Relaxed structures: Mo4BCP2

In Mo4BCP2, one P atom in 8 was replaced by S, Cl or As. All runs used one cell of 32 atoms, in which the atoms and the lattice relaxed.

Mo4BCP2 (P-3m1), relaxed in PBE (Quantum ESPRESSO):
{"group": "P-3m1", "cell": {"a": 3.211, "c": 11.489}, "sites": [["B", "1b", 0, 0, 0.5], ["C", "1a", 0, 0, 0], ["Mo", "2d", "1/3", "2/3", 0.6041], ["Mo", "2d", "1/3", "2/3", 0.9036], ["P", "2d", "1/3", "2/3", 0.2483]]}

S substituting for P in Mo4BCP2 (P-3m1), 1 in 8, relaxed in PBE (Quantum ESPRESSO):
{"group": "P3m1", "cell": {"a": 6.431, "c": 11.498}, "sites": [["B", "1b", "1/3", "2/3", 0.4965], ["B", "3d", 0.3352, 0.1676, 0.5008], ["C", "1b", "1/3", "2/3", 0.0189], ["C", "3d", 0.3322, 0.1661, 0.9937], ["Mo", "1a", 0, 0, 0.0827], ["Mo", "1a", 0, 0, 0.4003], ["Mo", "1c", "2/3", "1/3", 0.6043], ["Mo", "1c", "2/3", "1/3", 0.9012], ["Mo", "3d", 0.0029, 0.5014, 0.3946], ["Mo", "3d", 0.1722, 0.3444, 0.6017], ["Mo", "3d", 0.1828, 0.3655, 0.9049], ["Mo", "3d", 0.5116, 0.0232, 0.1025], ["P", "1c", "2/3", "1/3", 0.2523], ["P", "3d", 0.0063, 0.5031, 0.7512], ["P", "3d", 0.1625, 0.3249, 0.2474], ["S", "1a", 0, 0, 0.7538]]}

Cl substituting for P in Mo4BCP2 (P-3m1), 1 in 8, relaxed in PBE (Quantum ESPRESSO):
{"group": "P3m1", "cell": {"a": 6.465, "c": 11.506}, "sites": [["B", "1b", "1/3", "2/3", 0.4815], ["B", "3d", 0.3348, 0.1674, 0.5038], ["C", "1b", "1/3", "2/3", 0.0193], ["C", "3d", 0.3308, 0.1654, 0.994], ["Cl", "1a", 0, 0, 0.7491], ["Mo", "1a", 0, 0, 0.0825], ["Mo", "1a", 0, 0, 0.4035], ["Mo", "1c", "2/3", "1/3", 0.6071], ["Mo", "1c", "2/3", "1/3", 0.9048], ["Mo", "3d", 0.1828, 0.3657, 0.5953], ["Mo", "3d", 0.1837, 0.3674, 0.9114], ["Mo", "3d", 0.5065, 0.0131, 0.3916], ["Mo", "3d", 0.5103, 0.0205, 0.1041], ["P", "1c", "2/3", "1/3", 0.2498], ["P", "3d", 0.0131, 0.5066, 0.7523], ["P", "3d", 0.1618, 0.3236, 0.2482]]}

As substituting for P in Mo4BCP2 (P-3m1), 1 in 8, relaxed in PBE (Quantum ESPRESSO):
{"group": "P3m1", "cell": {"a": 6.429, "c": 11.558}, "sites": [["As", "1a", 0, 0, 0.7528], ["B", "1b", "1/3", "2/3", 0.4935], ["B", "3d", 0.3345, 0.1672, 0.5001], ["C", "1b", "1/3", "2/3", 0.0179], ["C", "3d", 0.3325, 0.1663, 0.9957], ["Mo", "1a", 0, 0, 0.0903], ["Mo", "1a", 0, 0, 0.3982], ["Mo", "1c", "2/3", "1/3", 0.603], ["Mo", "1c", "2/3", "1/3", 0.902], ["Mo", "3d", 0.1728, 0.3457, 0.5994], ["Mo", "3d", 0.1786, 0.3572, 0.9081], ["Mo", "3d", 0.5005, 0.001, 0.3938], ["Mo", "3d", 0.5102, 0.0204, 0.101], ["P", "1c", "2/3", "1/3", 0.2506], ["P", "3d", 0.0057, 0.5029, 0.7514], ["P", "3d", 0.1642, 0.3284, 0.2477]]}
